Relaxed structures: Ag2Cu

One point defect at a time was put into Ag2Cu: Cu vacancy (12-fold site); Ag-on-Cu antisite (12-fold site). The perfect cell has 36 atoms. Its lattice was held, and the atoms relaxed.

A neutral Cu vacancy (12-fold site) in Ag2Cu (P-3m1), 36-atom cell, relaxed in r2SCAN:
{"group": "P3m1", "cell": {"a": 5.656, "c": 20.118}, "sites": [["Ag", "1a", 0, 0, 0.3185], ["Ag", "1a", 0, 0, 0.6809], ["Ag", "1b", "1/3", "2/3", 0.4389], ["Ag", "1b", "1/3", "2/3", 0.8011], ["Ag", "1c", "2/3", "1/3", 0.1984], ["Ag", "1c", "2/3", "1/3", 0.5595], ["Ag", "3d", 0.0006, 0.5003, 0.3179], ["Ag", "3d", 0.1666, 0.3331, 0.5596], ["Ag", "3d", 0.1678, 0.3356, 0.1962], ["Ag", "3d", 0.3333, 0.1667, 0.4387], ["Ag", "3d", 0.334, 0.167, 0.8022], ["Ag", "3d", 0.5002, 0.0003, 0.6804], ["Cu", "1a", 0, 0, 0.002], ["Cu", "1c", "2/3", "1/3", 0.9111], ["Cu", "3d", 0.0169, 0.5085, 0.0025], ["Cu", "3d", 0.1665, 0.3331, 0.9086], ["Cu", "3d", 0.3389, 0.1695, 0.0922]]}

A neutral Cu vacancy (12-fold site) in Ag2Cu (P-3m1), 36-atom cell, relaxed in PBEsol:
{"group": "P3m1", "cell": {"a": 5.599, "c": 19.925}, "sites": [["Ag", "1a", 0, 0, 0.3194], ["Ag", "1a", 0, 0, 0.68], ["Ag", "1b", "1/3", "2/3", 0.4393], ["Ag", "1b", "1/3", "2/3", 0.7995], ["Ag", "1c", "2/3", "1/3", 0.1997], ["Ag", "1c", "2/3", "1/3", 0.5592], ["Ag", "3d", 0.0005, 0.5003, 0.319], ["Ag", "3d", 0.1666, 0.3331, 0.5594], ["Ag", "3d", 0.1678, 0.3356, 0.198], ["Ag", "3d", 0.3333, 0.1666, 0.4391], ["Ag", "3d", 0.3339, 0.167, 0.8007], ["Ag", "3d", 0.5002, 0.0003, 0.6795], ["Cu", "1a", 0, 0, 0.0016], ["Cu", "1c", "2/3", "1/3", 0.9096], ["Cu", "3d", 0.0148, 0.5074, 0.0025], ["Cu", "3d", 0.1671, 0.3342, 0.9074], ["Cu", "3d", 0.3367, 0.1683, 0.0936]]}

A neutral Ag-on-Cu antisite (12-fold site) in Ag2Cu (P-3m1), 36-atom cell, relaxed in r2SCAN:
{"group": "P3m1", "cell": {"a": 5.656, "c": 20.118}, "sites": [["Ag", "1a", 0, 0, 0.0913], ["Ag", "1a", 0, 0, 0.4409], ["Ag", "1a", 0, 0, 0.8004], ["Ag", "1b", "1/3", "2/3", 0.1998], ["Ag", "1b", "1/3", "2/3", 0.5605], ["Ag", "1c", "2/3", "1/3", 0.3229], ["Ag", "1c", "2/3", "1/3", 0.679], ["Ag", "3d", 0.0003, 0.5002, 0.4413], ["Ag", "3d", 0.1664, 0.3329, 0.6797], ["Ag", "3d", 0.167, 0.3341, 0.3216], ["Ag", "3d", 0.333, 0.1665, 0.5602], ["Ag", "3d", 0.3364, 0.1682, 0.2034], ["Ag", "3d", 0.5007, 0.0014, 0.7985], ["Cu", "1b", "1/3", "2/3", 0.9014], ["Cu", "1c", "2/3", "1/3", 0.9999], ["Cu", "3d", 0.1788, 0.3576, 0.9965], ["Cu", "3d", 0.3358, 0.1679, 0.9062], ["Cu", "3d", 0.5013, 0.0025, 0.0937]]}

A neutral Ag-on-Cu antisite (12-fold site) in Ag2Cu (P-3m1), 36-atom cell, relaxed in PBEsol:
{"group": "P3m1", "cell": {"a": 5.599, "c": 19.925}, "sites": [["Ag", "1a", 0, 0, 0.0927], ["Ag", "1a", 0, 0, 0.4411], ["Ag", "1a", 0, 0, 0.7988], ["Ag", "1b", "1/3", "2/3", 0.2015], ["Ag", "1b", "1/3", "2/3", 0.5602], ["Ag", "1c", "2/3", "1/3", 0.3236], ["Ag", "1c", "2/3", "1/3", 0.6783], ["Ag", "3d", 0.0003, 0.5001, 0.4415], ["Ag", "3d", 0.1665, 0.333, 0.6788], ["Ag", "3d", 0.167, 0.3341, 0.3225], ["Ag", "3d", 0.3331, 0.1665, 0.5599], ["Ag", "3d", 0.3363, 0.1681, 0.2047], ["Ag", "3d", 0.5006, 0.0012, 0.7972], ["Cu", "1b", "1/3", "2/3", 0.9009], ["Cu", "1c", "2/3", "1/3", 0.9999], ["Cu", "3d", 0.1771, 0.3543, 0.9967], ["Cu", "3d", 0.3357, 0.1679, 0.9049], ["Cu", "3d", 0.5009, 0.0018, 0.0948]]}
